Relaxed structures: MoNi3

Superlattices of MoNi3 and WNi3 were built with (001) interfaces. Each has n planes of Mo and then n of W, and n was varied. Each stands free: its atoms and lattice relaxed, so the two kinds of layer share one in-plane lattice. The two pure crystals are given unstrained, in the same structure.

MoNi3 (P4/mmm), spin-polarized, relaxed in PBEsol (VASP):
{"group": "P4/mmm", "cell": {"a": 2.552, "c": 7.108}, "sites": [["Mo", "1a", 0, 0, 0], ["Ni", "1b", 0, 0, 0.5], ["Ni", "2h", 0.5, 0.5, 0.2653]]}

MoNi3 (P4/mmm), spin-polarized, relaxed in r2SCAN (GPAW) (doubtful):
{"group": "P4/mmm", "cell": {"a": 2.553, "c": 7.232}, "sites": [["Mo", "1a", 0, 0, 0], ["Ni", "1b", 0, 0, 0.5], ["Ni", "2h", 0.5, 0.5, 0.2678]]}

MoNi3 (P4/mmm), spin-polarized, relaxed in OFR2 (VASP):
{"group": "P4/mmm", "cell": {"a": 2.545, "c": 7.171}, "sites": [["Mo", "1a", 0, 0, 0], ["Ni", "1b", 0, 0, 0.5], ["Ni", "2h", 0.5, 0.5, 0.2659]]}

MoWNi6 (P4/mmm), 1 + 1 superlattice, relaxed in r2SCAN (GPAW):
{"group": "P4/mmm", "cell": {"a": 2.582, "c": 14.149}, "sites": [["Mo", "1b", 0, 0, 0.5], ["Ni", "2g", 0, 0, 0.2504], ["Ni", "2h", 0.5, 0.5, 0.1327], ["Ni", "2h", 0.5, 0.5, 0.3671], ["W", "1a", 0, 0, 0]]}

MoWNi6 (P4/mmm), 1 + 1 superlattice, relaxed in OFR2 (VASP):
{"group": "P4/mmm", "cell": {"a": 2.577, "c": 14.066}, "sites": [["Mo", "1b", 0, 0, 0.5], ["Ni", "2g", 0, 0, 0.2505], ["Ni", "2h", 0.5, 0.5, 0.1329], ["Ni", "2h", 0.5, 0.5, 0.3672], ["W", "1a", 0, 0, 0]]}

WNi3 (P4/mmm), relaxed in r2SCAN (GPAW):
{"group": "P4/mmm", "cell": {"a": 2.618, "c": 6.912}, "sites": [["Ni", "1b", 0, 0, 0.5], ["Ni", "2h", 0.5, 0.5, 0.2653], ["W", "1a", 0, 0, 0]]}

WNi3 (P4/mmm), relaxed in OFR2 (VASP):
{"group": "P4/mmm", "cell": {"a": 2.612, "c": 6.882}, "sites": [["Ni", "1b", 0, 0, 0.5], ["Ni", "2h", 0.5, 0.5, 0.2655], ["W", "1a", 0, 0, 0]]}
